InGaAl2Sb4 (I-4)

InGaAl2Sb4 was modelled from InGaAl2P4 (I-4; itself made from InP by substitution) by replacing P by Sb.

Structure relaxed by r2SCAN in our DFT code. Relaxed separately: the hybrid HSE06 (our DFT code).

Computing times, on virtual CPUs of a shared AMD EPYC server
Method | k-points | One run
r2SCAN (our DFT code) | 7×7×7 | 2.6 min on 1 CPU
r2SCAN+D4 (our DFT code) | 7×7×7 | 97 s on 1 CPU
SCAN+rVV10 (VASP) | 7×7×7 | not given
CAM-B3LYP (VASP) | 3×3×3 | not given
HSE06 (our DFT code) | 3×3×3 | 67 s on 1 CPU
One run is the wall time to compute the 8-atom cell from scratch, at fixed geometry with those k-points, plus any analysis of its bands, orbitals and charges, which differs between methods. Semilocal runs correct the energies, forces and stresses of CAM-B3LYP (VASP) and HSE06 (our DFT code) for a coarse k-mesh, and a single run's time leaves them out.

Spin-orbit coupling is left out of the properties listed below, though the crystal holds Sb. For the thermal conductivity, force constants were fitted to randomly displaced supercells, with k-meshes of their own, for the phonons' Boltzmann equation with three-phonon, four-phonon and isotope scattering. The crystal is perfect, ordered and at its 0 K volume, and conduction and scattering by electrons are left out. With r2SCAN or PBEsol, half of about 90 measured crystals came within a fifth and nine in ten within a factor of 2, not counting the softest and most anharmonic, for which no value is given. A random alloy can conduct several times less than an ordered one, and tens of times less if its masses differ widely. A learned potential lacks long-range dipole forces, and is typically 10 to 25% from DFT. The HSE06 k-mesh is coarse, which can put its gap about 0.05 eV off.

data_InGaAl2Sb4
_symmetry_space_group_name_H-M 'I-4'
_symmetry_Int_Tables_number 82
_cell_length_a 6.257
_cell_length_b 6.257
_cell_length_c 12.518
_cell_angle_alpha 90
_cell_angle_beta 90
_cell_angle_gamma 90
loop_
_atom_site_label
_atom_site_fract_x
_atom_site_fract_y
_atom_site_fract_z
Al1 0 0 0.5
Al2 0.5 0 0.25
Sb1 0.2387 0.2406 0.3706
Ga1 0 0.5 0.25
In1 0 0 0

Band gap (eV): r2SCAN gives 0.97, HSE06 gives 1.27
Formation energy (eV/atom): r2SCAN gives −0.248, HSE06 gives −0.258
Volume per atom (Å³): r2SCAN gives 30.63, HSE06 gives 30.56
Mean lattice thermal conductivity at 300 K (W/(m K)): r2SCAN gives 19.4

In r2SCAN the valence edge is mainly Sb p. CAM-B3LYP typically makes a semiconductor's gap 2.5 eV too wide. The hybrid CAM-B3LYP in the program VASP disagrees on the band gap, giving 3.40 eV. LDA in the program VASP disagrees on the band gap, giving 0.43 eV.

At 0 K, r2SCAN finds no imaginary vibration at the zone centre.